Relaxed structures: Cr3Ir7

In Cr3Ir7, every Ir atom was replaced by Co, Cu, Pt or Au. Each began in the structure of Cr3Ir7, and the atoms and the lattice relaxed within its symmetry.

Cr3Ir7 (C2/m), spin-polarized, relaxed in PBEsol:
{"group": "C2/m", "cell": {"a": 13.612, "b": 3.769, "c": 5.319, "beta": 101.94}, "sites": [["Cr", "2a", 0, 0, 0], ["Cr", "4i", 0.1979, 0, 0.6041], ["Ir", "2c", 0, 0, 0.5], ["Ir", "4i", 0.1, 0.5, 0.8011], ["Ir", "4i", 0.1029, 0.5, 0.305], ["Ir", "4i", 0.202, 0, 0.1105]]}

Cr3Co7 (C2/m), relaxed in PBEsol:
{"group": "C2/m", "cell": {"a": 12.436, "b": 3.434, "c": 4.87, "beta": 101.16}, "sites": [["Co", "2c", 0, 0, 0.5], ["Co", "4i", 0.0981, 0.5, 0.7994], ["Co", "4i", 0.0994, 0.5, 0.3013], ["Co", "4i", 0.2001, 0, 0.1031], ["Cr", "2a", 0, 0, 0], ["Cr", "4i", 0.2007, 0, 0.608]]}

Cr3Cu7 (C2/m), spin-polarized, not the ground state, relaxed in PBEsol:
{"group": "C2/m", "cell": {"a": 15.295, "b": 2.844, "c": 5.478, "beta": 98.38}, "sites": [["Cr", "2a", 0, 0, 0], ["Cr", "4i", 0.2155, 0, 0.5879], ["Cu", "2c", 0, 0, 0.5], ["Cu", "4i", 0.1019, 0.5, 0.7785], ["Cu", "4i", 0.1032, 0.5, 0.3072], ["Cu", "4i", 0.1944, 0, 0.077]]}

Cr3Pt7 (C2/m), spin-polarized, relaxed in PBEsol:
{"group": "C2/m", "cell": {"a": 13.907, "b": 3.868, "c": 5.43, "beta": 101.87}, "sites": [["Cr", "2a", 0, 0, 0], ["Cr", "4i", 0.1973, 0, 0.612], ["Pt", "2c", 0, 0, 0.5], ["Pt", "4i", 0.0979, 0.5, 0.8074], ["Pt", "4i", 0.1062, 0.5, 0.3151], ["Pt", "4i", 0.202, 0, 0.1152]]}

Cr3Au7 (C2/m), spin-polarized, not the ground state, relaxed in PBEsol:
{"group": "C2/m", "cell": {"a": 14.54, "b": 4.147, "c": 5.629, "beta": 104.88}, "sites": [["Au", "2c", 0, 0, 0.5], ["Au", "4i", 0.0995, 0.5, 0.8077], ["Au", "4i", 0.1042, 0.5, 0.3115], ["Au", "4i", 0.2003, 0, 0.1204], ["Cr", "2a", 0, 0, 0], ["Cr", "4i", 0.1976, 0, 0.615]]}

Cr3Co7 (C2/m), held on the lattice of Cr3Ir7, spin-polarized, relaxed in r2SCAN:
{"group": "C2/m", "cell": {"a": 13.776, "b": 3.81, "c": 5.371, "beta": 102.09}, "sites": [["Co", "2c", 0, 0, 0.5], ["Co", "4i", 0.0972, 0.5, 0.3011], ["Co", "4i", 0.1009, 0.5, 0.8106], ["Co", "4i", 0.1989, 0, 0.0999], ["Cr", "2a", 0, 0, 0], ["Cr", "4i", 0.1952, 0, 0.6012]]}

Cr3Co7 (C2/m), held on the lattice of Cr3Ir7, spin-polarized, relaxed in PBEsol (doubtful):
{"group": "C2/m", "cell": {"a": 13.612, "b": 3.769, "c": 5.319, "beta": 101.94}, "sites": [["Co", "2c", 0, 0, 0.5], ["Co", "4i", 0.1043, 0.5, 0.7933], ["Co", "4i", 0.1052, 0.5, 0.3073], ["Co", "4i", 0.1993, 0, 0.1017], ["Cr", "2a", 0, 0, 0], ["Cr", "4i", 0.1911, 0, 0.6159]]}
